Relaxed structures: Pt5Ni

The outermost plane of Pt on both faces of a (010) film of Pt5Ni was replaced by Cu, Pd or Ir. The film has 12 atoms in its cell. They relaxed, at the in-plane lattice that an earlier step gave it.

A (010) film of Pt5Ni, about 12 Å thick, spin-polarized, relaxed in PBEsol:
12
Lattice="3.8598 0 0 0 3.8555 0 0 0 22.589" pbc="T T F"
Pt 0 0 6.577
Pt 1.93 1.928 6.564
Pt 1.93 0 8.401
Ni 0 1.928 8.388
Pt 0 0 10.263
Pt 1.93 1.928 10.298
Pt 1.93 0 12.291
Pt 0 1.928 12.326
Ni 0 0 14.201
Pt 1.93 1.928 14.188
Pt 1.93 0 16.025
Pt 0 1.928 16.012

A (010) film of Pt5Ni, about 12 Å thick, spin-polarized, relaxed in r2SCAN (doubtful):
12
Lattice="3.8598 0 0 0 3.8555 0 0 0 22.589" pbc="T T F"
Pt 0 0 6.506
Pt 1.93 1.928 6.494
Ni 0 1.928 8.341
Pt 1.93 0 8.357
Pt 0 0 10.238
Pt 1.93 1.928 10.284
Pt 1.93 0 12.305
Pt 0 1.928 12.351
Ni 0 0 14.248
Pt 1.93 1.928 14.232
Pt 1.93 0 16.094
Pt 0 1.928 16.083

A (010) film of Pt5Ni, about 12 Å thick, with Cu for the outermost Pt, spin-polarized, relaxed in PBEsol:
12
Lattice="3.8598 0 0 0 3.8555 0 0 0 22.4613" pbc="T T F"
Cu 0 0 6.734
Cu 1.93 1.928 6.732
Pt 1.93 0 8.309
Ni 0 1.928 8.382
Pt 0 0 10.224
Pt 1.93 1.928 10.232
Pt 1.93 0 12.229
Pt 0 1.928 12.237
Ni 0 0 14.079
Pt 1.93 1.928 14.152
Cu 1.93 0 15.729
Cu 0 1.928 15.727

A (010) film of Pt5Ni, about 12 Å thick, with Cu for the outermost Pt, spin-polarized, relaxed in r2SCAN (doubtful):
12
Lattice="3.8598 0 0 0 3.8555 0 0 0 22.4613" pbc="T T F"
Cu 0 0 6.668
Cu 1.93 1.928 6.663
Pt 1.93 0 8.253
Ni 0 1.928 8.35
Pt 0 0 10.209
Pt 1.93 1.928 10.211
Pt 1.93 0 12.25
Pt 0 1.928 12.253
Ni 0 0 14.111
Pt 1.93 1.928 14.208
Cu 1.93 0 15.798
Cu 0 1.928 15.793

A (010) film of Pt5Ni, about 12 Å thick, with Pd for the outermost Pt, spin-polarized, relaxed in PBEsol:
12
Lattice="3.8598 0 0 0 3.8555 0 0 0 22.4613" pbc="T T F"
Pd 0 0 6.533
Pd 1.93 1.928 6.517
Pt 1.93 0 8.339
Ni 0 1.928 8.358
Pt 0 0 10.202
Pt 1.93 1.928 10.238
Pt 1.93 0 12.224
Pt 0 1.928 12.26
Ni 0 0 14.103
Pt 1.93 1.928 14.122
Pd 1.93 0 15.944
Pd 0 1.928 15.929

A (010) film of Pt5Ni, about 12 Å thick, with Pd for the outermost Pt, spin-polarized, relaxed in r2SCAN (doubtful):
12
Lattice="3.8598 0 0 0 3.8555 0 0 0 22.4613" pbc="T T F"
Pd 0 0 6.441
Pd 1.93 1.928 6.436
Pt 1.93 0 8.293
Ni 0 1.928 8.299
Pt 0 0 10.177
Pt 1.93 1.928 10.221
Pt 1.93 0 12.241
Pt 0 1.928 12.284
Ni 0 0 14.162
Pt 1.93 1.928 14.168
Pd 1.93 0 16.025
Pd 0 1.928 16.02

A (010) film of Pt5Ni, about 12 Å thick, with Ir for the outermost Pt, relaxed in PBEsol:
12
Lattice="3.8598 0 0 0 3.8555 0 0 0 22.4613" pbc="T T F"
Ir 0 0 6.552
Ir 1.93 1.928 6.552
Pt 1.93 0 8.314
Ni 0 1.928 8.254
Pt 0 0 10.2
Pt 1.93 1.928 10.22
Pt 1.93 0 12.242
Pt 0 1.928 12.262
Pt 1.93 1.928 14.147
Ni 0 0 14.207
Ir 1.93 0 15.909
Ir 0 1.928 15.909

A (010) film of Pt5Ni, about 12 Å thick, with Ir for the outermost Pt, relaxed in r2SCAN:
12
Lattice="3.8598 0 0 0 3.8555 0 0 0 22.4613" pbc="T T F"
Ir 0 0 6.504
Ir 1.93 1.928 6.503
Ni 0 1.928 8.206
Pt 1.93 0 8.279
Pt 0 0 10.18
Pt 1.93 1.928 10.205
Pt 1.93 0 12.257
Pt 0 1.928 12.281
Pt 1.93 1.928 14.182
Ni 0 0 14.255
Ir 1.93 0 15.958
Ir 0 1.928 15.958
